Relaxed structures: AuHgPbP2

In AuHgPbP2, every P atom was replaced by As or Sb. Each began in the structure of AuHgPbP2, and the atoms and the lattice relaxed within its symmetry.

AuHgPbP2 (Cm), unstable to distortion according to a learned potential, relaxed in PBEsol (Quantum ESPRESSO):
{"group": "Cm", "cell": {"a": 11.242, "b": 3.233, "c": 12.55, "beta": 106.61}, "sites": [["Au", "2a", 0.0581, 0, 0.4934], ["Au", "2a", 0.258, 0.5, 0.2481], ["Hg", "2a", 0.2942, 0, 0.7926], ["Hg", "2a", 0.4214, 0.5, 0.0188], ["P", "2a", 0.1076, 0, 0.9504], ["P", "2a", 0.2146, 0.5, 0.0535], ["P", "2a", 0.2766, 0, 0.5335], ["P", "2a", 0.3379, 0.5, 0.4421], ["Pb", "2a", 0.0095, 0.5, 0.271], ["Pb", "2a", 0.022, 0.5, 0.6967]]}

AuHgPbAs2 (Cm), held on the lattice of AuHgPbP2, relaxed in PBEsol (Quantum ESPRESSO):
{"group": "Cm", "cell": {"a": 11.242, "b": 3.233, "c": 12.548, "beta": 106.6}, "sites": [["As", "2a", 0.1444, 0, 0.9132], ["As", "2a", 0.2511, 0, 0.5508], ["As", "2a", 0.2649, 0.5, 0.0441], ["As", "2a", 0.2929, 0.5, 0.4254], ["Au", "2a", 0.0238, 0, 0.4906], ["Au", "2a", 0.1946, 0.5, 0.2193], ["Hg", "2a", 0.0078, 0, 0.0614], ["Hg", "2a", 0.3429, 0, 0.8246], ["Pb", "2a", 0.0173, 0.5, 0.6911], ["Pb", "2a", 0.4604, 0, 0.2795]]}
